Crystal record: BaSr2Ca2Mg (I-4m2)

BaSr2Ca2Mg was modelled from BaCa4Mg (P4/mmm) by replacing 50% of the Ca by Sr in an ordered pattern.

How was it computed?
Our DFT code relaxed the cell in r2SCAN, with our DFT code's soft PAW datasets, plane waves to 500 eV, Gaussian smearing of 0.1 eV. A copy was also relaxed with the hybrid HSE06 (our DFT code) and PBEsol (our DFT code).

Computing times, on virtual CPUs of a shared AMD EPYC server
Method | k-points | One run
r2SCAN (our DFT code) | 5×5×5 | 2.9 min on 1 CPU
r2SCAN (VASP) | 5×5×5 | not given
PBEsol (our DFT code) | 5×5×5 | 1.7 min on 1 CPU
r2SCAN+SOC (our DFT code) | 5×5×5 | 2.9 min on 4 CPUs
HSE03 (our DFT code) | 5×5×5 | 2.6 min on 16 CPUs
HSE06 (our DFT code) | 5×5×5 | 3.5 min on 16 CPUs
One run is the wall time to compute the 12-atom cell from scratch, at fixed geometry with those k-points, plus any analysis of its bands, orbitals and charges, which differs between methods.

HSE06 tends to make a metal's bands too wide and its moments too large, so a GGA is often nearer to measurement. The density of states is a broadened average over interpolated bands, and can be 20% or more from the value at the Fermi level itself.

Where are the atoms?
data_BaSr2Ca2Mg
_symmetry_space_group_name_H-M 'I-4m2'
_symmetry_Int_Tables_number 119
_cell_length_a 5.977
_cell_length_b 5.977
_cell_length_c 31.641
_cell_angle_alpha 90
_cell_angle_beta 90
_cell_angle_gamma 90
loop_
_atom_site_label
_atom_site_fract_x
_atom_site_fract_y
_atom_site_fract_z
Mg1 0.5 0 0.25
Mg2 0 0.5 0.25
Sr1 0 0 0.1887
Ca1 0 0 0.3104
Sr2 0.5 0 0.1008
Ca2 0 0.5 0.1008
Ba1 0 0 0
Ba2 0 0 0.5

What is known of its stability?
At 0 K, r2SCAN finds no imaginary vibration at the zone centre. Its r2SCAN energy of mixing from BaCa4Mg and BaSr4Mg in the P4/mmm structure is +8 meV/atom.

What does the calculation predict?
Formation energy (eV/atom): r2SCAN gives 0.005, HSE06 gives 0.002, PBEsol gives 0.000
Volume per atom (Å³): r2SCAN gives 47.10, HSE06 gives 47.74, PBEsol gives 43.84
Bulk modulus (GPa): PBEsol gives 15
Density of states within 0.4 eV of E_F (states/eV per atom): r2SCAN gives 1.17, HSE06 gives 0.96, PBEsol gives 1.32

It has no band gap in r2SCAN. It has none in HSE03 or HSE06 either. Local-orbital WC in the program SIESTA has no result, as it relaxes the crystal to another structure. mBEEF in the program VASP has no result, as its relaxation didn't settle in 14 steps.